Relaxed structures: Hg2Zn2STe3

Films of Hg2Zn2STe3 with (010) faces were cut to different thicknesses. Each has the bulk's composition, and bare surfaces. Indices refer to the conventional cell of the ordered crystal (Cm). The in-plane lattice was held at the bulk's, and all atoms relaxed.

Hg2Zn2STe3 (Cm), relaxed in r2SCAN+D4:
{"group": "Cm", "cell": {"a": 16.132, "b": 4.35, "c": 7.485, "beta": 117.59}, "sites": [["Hg", "2a", 0.2426, 0, 0.8938], ["Hg", "2a", 0.261, 0.5, 0.4407], ["S", "2a", 0.3218, 0, 0.6587], ["Te", "2a", 0.0485, 0, 0.7193], ["Te", "2a", 0.0631, 0.5, 0.2291], ["Te", "2a", 0.3226, 0.5, 0.1489], ["Zn", "2a", 0.0049, 0, 0.3347], ["Zn", "2a", 0.4854, 0, 0.8249]]}

The (010) surface of Hg2Zn2STe3 (Cm), 4.3 Å film, relaxed in HSE06:
16
Lattice="14.3427 0.0026 0 -0.0077 7.5548 0 0 0 15.1658" pbc="T T F"
Te 9.598 6.339 5.868
Te 6.109 1.188 6.232
Te 13.529 1.172 6.374
S 2.431 6.399 6.785
Hg 10.844 1 6.994
Zn 7.295 6.587 7.044
Zn 0.263 6.593 7.419
Hg 3.686 0.951 7.488
Zn 7.438 2.817 7.747
Hg 10.853 4.729 7.677
Zn 0.127 2.808 8.122
Hg 3.668 4.776 8.172
S 9.607 2.623 8.381
Te 6.353 4.948 8.792
Te 13.277 4.967 8.934
Te 2.431 2.561 9.298

The (010) surface of Hg2Zn2STe3 (Cm), 4.3 Å film, relaxed in PBEsol:
16
Lattice="14.212 -0.0019 0 -0.01 7.4697 0 0 0 15.1658" pbc="T T F"
Te 9.501 6.283 5.863
Te 6.059 1.155 6.237
Te 13.411 1.14 6.378
S 2.393 6.338 6.753
Hg 10.746 1.005 7.025
Zn 7.236 6.497 7.059
Zn 0.258 6.505 7.43
Hg 3.651 0.948 7.506
Zn 7.369 2.769 7.736
Hg 10.752 4.682 7.66
Zn 0.135 2.763 8.107
Hg 3.635 4.741 8.141
S 9.504 2.603 8.412
Te 6.3 4.875 8.788
Te 13.16 4.889 8.929
Te 2.4 2.549 9.302

The (010) surface of Hg2Zn2STe3 (Cm), 4.3 Å film, relaxed in r2SCAN:
16
Lattice="14.3481 0.0019 0 -0.0081 7.5239 0 0 0 15.1658" pbc="T T F"
Te 9.584 6.316 5.855
Te 6.125 1.175 6.238
Te 13.536 1.16 6.384
S 2.411 6.378 6.758
Hg 10.847 1.005 7.017
Zn 7.305 6.551 7.048
Zn 0.267 6.559 7.419
Hg 3.697 0.959 7.502
Zn 7.446 2.798 7.746
Hg 10.867 4.722 7.663
Zn 0.135 2.789 8.118
Hg 3.669 4.766 8.149
S 9.589 2.617 8.407
Te 6.358 4.921 8.782
Te 13.295 4.938 8.927
Te 2.414 2.553 9.311

The (010) surface of Hg2Zn2STe3 (Cm), 4.3 Å film, relaxed in r2SCAN+D4:
16
Lattice="14.3116 0.002 0 -0.008 7.4828 0 0 0 15.1658" pbc="T T F"
Te 9.559 6.27 5.845
Te 6.107 1.18 6.227
Te 13.506 1.165 6.371
S 2.405 6.331 6.745
Hg 10.821 0.997 7.011
Zn 7.286 6.519 7.043
Zn 0.267 6.525 7.414
Hg 3.686 0.952 7.497
Hg 10.838 4.695 7.669
Zn 7.426 2.784 7.752
Zn 0.134 2.777 8.122
Hg 3.662 4.737 8.155
S 9.565 2.591 8.421
Te 6.346 4.905 8.794
Te 13.259 4.922 8.939
Te 2.407 2.528 9.321

The (010) surface of Hg2Zn2STe3 (Cm), 6.5 Å film, relaxed in HSE06:
24
Lattice="14.3427 0.0026 0 -0.0077 7.5548 0 0 0 17.3315" pbc="T T F"
Te 9.705 5.978 6.172
Te 6.418 1.375 6.329
Te 13.453 1.492 6.348
S 2.447 6.35 6.493
Hg 3.814 0.83 6.848
Hg 10.87 0.805 6.92
Zn 7.324 6.596 6.945
Zn 0.284 6.825 6.988
Zn 7.288 2.366 8.666
S 9.678 2.357 8.666
Te 2.499 2.568 8.666
Zn 14.17 2.566 8.666
Hg 10.442 4.936 8.666
Te 6.195 4.978 8.666
Te 13.421 5.161 8.666
Hg 3.282 5.252 8.666
Zn 0.284 6.825 10.343
Hg 10.87 0.805 10.411
Zn 7.324 6.596 10.386
Hg 3.814 0.83 10.484
S 2.447 6.35 10.838
Te 6.418 1.375 11.002
Te 13.453 1.492 10.984
Te 9.705 5.978 11.159

The (010) surface of Hg2Zn2STe3 (Cm), 6.5 Å film, relaxed in PBEsol:
24
Lattice="14.212 -0.0019 0 -0.01 7.4697 0 0 0 17.3315" pbc="T T F"
Te 9.607 5.895 6.181
Te 6.374 1.351 6.355
Te 13.326 1.465 6.37
S 2.409 6.277 6.494
Hg 3.779 0.825 6.906
Hg 10.75 0.791 6.974
Zn 7.267 6.517 7
Zn 0.281 6.755 7.041
Zn 7.218 2.316 8.666
S 9.577 2.359 8.666
Zn 14.04 2.494 8.666
Te 2.461 2.574 8.666
Te 6.133 4.889 8.666
Hg 10.383 4.91 8.666
Te 13.305 5.068 8.666
Hg 3.275 5.25 8.666
Zn 7.267 6.517 10.332
Zn 0.281 6.755 10.29
Hg 3.779 0.825 10.426
Hg 10.75 0.791 10.357
S 2.409 6.277 10.838
Te 6.374 1.351 10.976
Te 13.326 1.465 10.962
Te 9.607 5.895 11.151

The (010) surface of Hg2Zn2STe3 (Cm), 6.5 Å film, relaxed in r2SCAN:
24
Lattice="14.3481 0.0019 0 -0.0081 7.5239 0 0 0 17.3315" pbc="T T F"
Te 9.692 5.935 6.157
Te 6.438 1.365 6.341
Te 13.461 1.489 6.36
S 2.421 6.327 6.482
Hg 3.83 0.815 6.869
Hg 10.874 0.786 6.939
Zn 7.342 6.571 6.973
Zn 0.285 6.812 7.02
Zn 7.295 2.348 8.666
S 9.661 2.35 8.666
Te 2.489 2.569 8.666
Zn 14.18 2.554 8.666
Hg 10.44 4.94 8.666
Te 6.202 4.953 8.666
Te 13.428 5.141 8.666
Hg 3.288 5.259 8.666
Zn 0.285 6.812 10.312
Hg 10.874 0.786 10.393
Zn 7.342 6.571 10.359
Hg 3.83 0.815 10.462
S 2.421 6.327 10.85
Te 6.438 1.365 10.99
Te 13.461 1.489 10.972
Te 9.692 5.935 11.175

The (010) surface of Hg2Zn2STe3 (Cm), 6.5 Å film, relaxed in r2SCAN+D4:
24
Lattice="14.3116 0.002 0 -0.008 7.4828 0 0 0 17.3315" pbc="T T F"
Te 9.669 5.882 6.154
Te 6.427 1.368 6.339
Te 13.423 1.494 6.356
S 2.417 6.285 6.477
Hg 3.824 0.814 6.868
Hg 10.845 0.775 6.937
Zn 7.326 6.534 6.97
Zn 0.286 6.779 7.016
Zn 7.274 2.339 8.666
S 9.635 2.328 8.666
Zn 14.137 2.542 8.666
Te 2.478 2.552 8.666
Te 6.183 4.928 8.666
Hg 10.414 4.908 8.666
Te 13.391 5.121 8.666
Hg 3.277 5.237 8.666
Zn 0.286 6.779 10.316
Hg 10.845 0.775 10.395
Zn 7.326 6.534 10.361
Hg 3.824 0.814 10.464
S 2.417 6.285 10.855
Te 6.427 1.368 10.993
Te 13.423 1.494 10.975
Te 9.669 5.882 11.178

The (010) surface of Hg2Zn2STe3 (Cm), 8.7 Å film, relaxed in HSE06:
32
Lattice="14.3427 0.0026 0 -0.0077 7.5548 0 0 0 19.4973" pbc="T T F"
Te 9.724 6.137 6.025
Te 6.404 1.377 6.256
Te 13.462 1.373 6.355
S 2.46 6.327 6.563
Hg 3.854 0.794 6.94
Hg 10.836 0.903 7.04
Zn 7.375 6.644 6.957
Zn 0.305 6.763 7.127
Hg 10.604 4.953 8.378
Zn 7.284 2.471 8.518
S 9.667 2.498 8.645
Zn 14.227 2.508 8.588
Hg 3.402 5.138 8.585
Te 2.528 2.485 8.75
Te 6.255 5.027 8.667
Te 13.464 5.062 8.742
Te 9.696 6.264 10.748
Te 6.297 1.283 10.755
Te 13.43 1.251 10.831
Hg 10.577 1.362 10.912
S 2.492 6.274 10.853
Zn 7.052 6.284 10.91
Zn 0.109 6.248 10.98
Hg 3.437 1.174 11.12
Zn 7.481 2.987 12.371
Zn 0.208 2.865 12.54
Hg 3.661 4.679 12.458
Hg 11.021 4.572 12.558
S 9.635 2.551 12.934
Te 6.286 5.149 13.143
Te 13.571 5.155 13.242
Te 2.557 2.358 13.473

The (010) surface of Hg2Zn2STe3 (Cm), 8.7 Å film, relaxed in PBEsol:
32
Lattice="14.212 -0.0019 0 -0.01 7.4697 0 0 0 19.4973" pbc="T T F"
Te 9.628 6.048 6.041
Te 6.365 1.361 6.304
Te 13.332 1.352 6.399
S 2.423 6.242 6.575
Hg 3.828 0.766 6.989
Zn 7.323 6.567 7.009
Hg 10.719 0.876 7.099
Zn 0.305 6.697 7.177
Hg 10.52 4.924 8.406
Zn 7.208 2.433 8.551
Zn 14.096 2.454 8.615
Hg 3.37 5.121 8.627
S 9.563 2.49 8.658
Te 6.197 4.956 8.678
Te 2.497 2.471 8.752
Te 13.35 4.985 8.751
Te 6.249 1.251 10.746
Te 9.598 6.205 10.745
Te 13.308 1.22 10.82
S 2.452 6.226 10.839
Hg 10.481 1.385 10.87
Zn 0.097 6.169 10.947
Zn 6.985 6.189 10.882
Hg 3.419 1.19 11.092
Zn 7.416 2.961 12.32
Hg 3.608 4.611 12.398
Zn 0.222 2.833 12.489
Hg 10.929 4.5 12.508
S 9.534 2.506 12.922
Te 6.221 5.088 13.099
Te 13.466 5.095 13.194
Te 2.527 2.314 13.457

The (010) surface of Hg2Zn2STe3 (Cm), 8.7 Å film, relaxed in r2SCAN:
32
Lattice="14.3481 0.0019 0 -0.0081 7.5239 0 0 0 19.4973" pbc="T T F"
Te 9.715 6.095 6.008
Te 6.427 1.372 6.276
Te 13.464 1.366 6.384
S 2.433 6.292 6.553
Hg 3.876 0.758 6.946
Zn 7.397 6.62 6.974
Hg 10.831 0.884 7.07
Zn 0.308 6.746 7.153
Hg 10.614 4.964 8.387
Zn 7.282 2.459 8.536
Zn 14.236 2.49 8.609
Hg 3.406 5.14 8.6
Te 2.521 2.477 8.735
S 9.644 2.5 8.651
Te 6.263 5.008 8.659
Te 13.478 5.037 8.743
Te 13.441 1.247 10.839
Te 6.308 1.274 10.755
Te 9.691 6.24 10.762
S 2.466 6.261 10.847
Hg 10.584 1.379 10.897
Zn 7.058 6.251 10.889
Zn 0.104 6.219 10.961
Hg 3.444 1.201 11.111
Zn 7.486 2.985 12.344
Hg 3.652 4.645 12.428
Zn 0.227 2.857 12.524
Hg 11.046 4.521 12.551
S 9.611 2.531 12.945
Te 6.285 5.127 13.113
Te 13.597 5.134 13.221
Te 2.545 2.332 13.489

The (010) surface of Hg2Zn2STe3 (Cm), 8.7 Å film, relaxed in r2SCAN+D4:
32
Lattice="14.3116 0.002 0 -0.008 7.4828 0 0 0 19.4973" pbc="T T F"
Te 9.692 6.048 6.006
Te 6.413 1.375 6.278
Te 13.426 1.366 6.382
S 2.429 6.253 6.547
Hg 3.868 0.761 6.957
Zn 7.382 6.585 6.977
Hg 10.801 0.874 7.078
Zn 0.31 6.71 7.154
Hg 10.591 4.93 8.384
Zn 7.262 2.448 8.539
Zn 14.196 2.476 8.608
Hg 3.4 5.113 8.597
Te 2.51 2.461 8.747
S 9.618 2.482 8.66
Te 6.246 4.983 8.664
Te 13.442 5.013 8.747
Te 6.29 1.271 10.75
Te 13.405 1.243 10.833
S 2.459 6.223 10.837
Te 9.662 6.203 10.751
Hg 10.56 1.373 10.901
Zn 7.036 6.216 10.89
Zn 0.102 6.189 10.958
Hg 3.44 1.188 11.113
Zn 7.47 2.97 12.344
Hg 3.641 4.614 12.419
Zn 0.23 2.842 12.52
Hg 11.02 4.504 12.54
S 9.589 2.512 12.95
Te 6.266 5.107 13.115
Te 13.565 5.117 13.22
Te 2.54 2.306 13.491

The (010) surface of Hg2Zn2STe3 (Cm), 10.8 Å film, relaxed in HSE06:
40
Lattice="14.3427 0.0026 0 -0.0077 7.5548 0 0 0 21.6631" pbc="T T F"
Te 9.743 6.078 6.077
Te 6.48 1.371 6.309
Te 13.446 1.42 6.342
S 2.475 6.314 6.544
Hg 3.917 0.728 6.816
Hg 10.848 0.862 7.039
Zn 7.396 6.611 6.988
Zn 0.323 6.815 7.049
Te 2.539 2.537 8.528
Hg 10.636 4.934 8.453
Zn 7.303 2.454 8.612
Zn 14.238 2.532 8.593
S 9.688 2.468 8.674
Te 6.23 4.991 8.656
Te 13.491 5.091 8.658
Hg 3.357 5.206 8.69
Hg 3.494 1.294 10.832
Te 6.343 1.264 10.832
Hg 10.609 1.297 10.832
Te 13.436 1.314 10.832
Te 9.707 6.175 10.832
Zn 0.102 6.337 10.832
Zn 7.065 6.261 10.832
S 2.482 6.386 10.832
S 9.688 2.468 12.989
Te 6.23 4.991 13.007
Te 13.491 5.091 13.005
Hg 3.357 5.206 12.974
Te 2.539 2.537 13.135
Zn 7.303 2.454 13.051
Zn 14.238 2.532 13.07
Hg 10.636 4.934 13.21
Hg 10.848 0.862 14.624
Zn 0.323 6.815 14.614
Zn 7.396 6.611 14.675
Hg 3.917 0.728 14.847
S 2.475 6.314 15.119
Te 13.446 1.42 15.321
Te 6.48 1.371 15.355
Te 9.743 6.078 15.586

The (010) surface of Hg2Zn2STe3 (Cm), 10.8 Å film, relaxed in PBEsol:
40
Lattice="14.212 -0.0019 0 -0.01 7.4697 0 0 0 21.6631" pbc="T T F"
Te 9.645 5.991 6.104
Te 6.444 1.351 6.369
Te 13.31 1.399 6.4
S 2.435 6.233 6.566
Hg 3.892 0.706 6.885
Hg 10.723 0.837 7.12
Zn 7.343 6.529 7.059
Zn 0.322 6.753 7.119
Te 2.508 2.522 8.542
Hg 10.561 4.89 8.474
Zn 7.233 2.417 8.648
Zn 14.11 2.481 8.625
S 9.585 2.458 8.708
Te 6.17 4.918 8.688
Te 13.383 5.017 8.69
Hg 3.33 5.178 8.717
Te 6.29 1.242 10.832
Hg 3.467 1.293 10.832
Hg 10.506 1.279 10.832
Te 13.316 1.29 10.832
Te 9.603 6.096 10.832
Zn 6.992 6.184 10.832
Zn 0.094 6.273 10.832
S 2.444 6.335 10.832
Hg 3.33 5.178 12.946
Zn 7.233 2.417 13.015
S 9.585 2.458 12.955
Zn 14.11 2.481 13.038
Te 6.17 4.918 12.975
Te 13.383 5.017 12.973
Te 2.508 2.522 13.121
Hg 10.561 4.89 13.189
Hg 10.723 0.837 14.544
Zn 0.322 6.753 14.544
Zn 7.343 6.529 14.604
Hg 3.892 0.706 14.778
S 2.435 6.233 15.097
Te 6.444 1.351 15.295
Te 13.31 1.399 15.263
Te 9.645 5.991 15.559

The (010) surface of Hg2Zn2STe3 (Cm), 10.8 Å film, relaxed in r2SCAN:
40
Lattice="14.3481 0.0019 0 -0.0081 7.5239 0 0 0 21.6631" pbc="T T F"
Te 9.73 6.032 6.062
Te 6.507 1.363 6.337
Te 13.442 1.418 6.37
S 2.442 6.273 6.544
Hg 3.955 0.662 6.818
Zn 7.419 6.582 7.021
Hg 10.839 0.84 7.07
Zn 0.322 6.807 7.083
Hg 10.655 4.925 8.448
Te 2.536 2.524 8.496
Zn 7.305 2.447 8.635
Zn 14.255 2.522 8.606
S 9.666 2.465 8.683
Te 6.232 4.971 8.665
Te 13.507 5.073 8.668
Hg 3.347 5.194 8.724
Te 6.352 1.257 10.832
Hg 10.623 1.294 10.832
Te 13.451 1.319 10.832
Hg 3.502 1.357 10.832
Te 9.697 6.145 10.832
Zn 7.066 6.233 10.832
Zn 0.094 6.321 10.832
S 2.453 6.396 10.832
Hg 3.347 5.194 12.939
Zn 7.305 2.447 13.029
S 9.666 2.465 12.98
Te 6.232 4.971 12.998
Te 13.507 5.073 12.995
Zn 14.255 2.522 13.057
Te 2.536 2.524 13.167
Hg 10.655 4.925 13.215
Hg 10.839 0.84 14.593
Zn 7.419 6.582 14.642
Zn 0.322 6.807 14.58
Hg 3.955 0.662 14.846
S 2.442 6.273 15.119
Te 6.507 1.363 15.326
Te 13.442 1.418 15.293
Te 9.73 6.032 15.601

The (010) surface of Hg2Zn2STe3 (Cm), 10.8 Å film, relaxed in r2SCAN+D4:
40
Lattice="14.3116 0.002 0 -0.008 7.4828 0 0 0 21.6631" pbc="T T F"
Te 9.708 5.981 6.067
Te 6.497 1.366 6.343
Te 13.404 1.421 6.374
S 2.438 6.231 6.548
Hg 3.95 0.659 6.827
Zn 7.405 6.545 7.027
Hg 10.809 0.828 7.08
Zn 0.324 6.774 7.087
Te 2.526 2.508 8.502
Hg 10.632 4.895 8.458
Zn 7.285 2.437 8.642
Zn 14.215 2.509 8.612
S 9.64 2.447 8.692
Te 6.213 4.946 8.671
Te 13.473 5.05 8.676
Hg 3.339 5.17 8.735
Te 6.336 1.253 10.832
Hg 10.596 1.284 10.832
Te 13.414 1.315 10.832
Hg 3.498 1.355 10.832
Te 9.669 6.105 10.832
Zn 7.046 6.198 10.832
Zn 0.091 6.292 10.832
S 2.444 6.366 10.832
Hg 3.339 5.17 12.929
Zn 7.285 2.437 13.021
S 9.64 2.447 12.971
Te 6.213 4.946 12.992
Te 13.473 5.05 12.987
Zn 14.215 2.509 13.051
Te 2.526 2.508 13.161
Hg 10.632 4.895 13.205
Hg 10.809 0.828 14.583
Zn 7.405 6.545 14.636
Zn 0.324 6.774 14.576
Hg 3.95 0.659 14.836
S 2.438 6.231 15.115
Te 6.497 1.366 15.32
Te 13.404 1.421 15.289
Te 9.708 5.981 15.596
